Computed properties of Zr3WO8 (P-4m2)

Zr3WO8 was derived from Hf3TiO8 (P-4m2; itself made from HfO2 by substitution) by replacing Ti by W, then replacing Hf by Zr.

Method
PBEsol: plane-wave DFT (our DFT code), gave the structure
PET-OMat-S: machine-learned potential, relaxed for itself
LDA: plane-wave DFT (VASP), relaxed for itself

Computing times, on virtual CPUs of a shared Intel Xeon (Granite Rapids) server
Method | k-points | One run
PBEsol (our DFT code) | 9×9×3 | 90 s on 1 CPU
LDA (VASP) | 9×9×3 | not given
r2SCAN+D3(BJ) (our DFT code) | 9×9×3 | 55 s on 1 CPU
PET-OMat-S | n/a | under 1 s on 1 CPU
One run is the wall time to compute the 12-atom cell from scratch, at fixed geometry with those k-points, plus any analysis of its bands, orbitals and charges, which differs between methods.

The density of states is a broadened average over interpolated bands, and can be 20% or more from the value at the Fermi level itself.

Properties
Property | Method and value
Formation energy (eV/atom) | PBEsol gives −2.971
Volume per atom (Å³) | PBEsol gives 10.65, PET-OMat-S gives 11.23, LDA gives 10.39
Bulk modulus (GPa) | PET-OMat-S gives 184
Density of states within 0.4 eV of E_F (states/eV per atom) | PBEsol gives 0.30, LDA gives 0.29

It has no band gap in PBEsol, and the states at the Fermi level are mainly W d.

Stability
At 0 K, PET-OMat-S finds no imaginary vibration in a supercell of 48 atoms.

Structure
data_Zr3WO8
_symmetry_space_group_name_H-M 'P-4m2'
_symmetry_Int_Tables_number 115
_cell_length_a 3.566
_cell_length_b 3.566
_cell_length_c 10.045
_cell_angle_alpha 90
_cell_angle_beta 90
_cell_angle_gamma 90
loop_
_atom_site_label
_atom_site_fract_x
_atom_site_fract_y
_atom_site_fract_z
O1 0 0.5 0.11
O2 0.5 0 0.1453
O3 0.5 0 0.3986
O4 0 0.5 0.3685
W1 0.5 0.5 0.5
Zr1 0.5 0.5 0
Zr2 0 0 0.255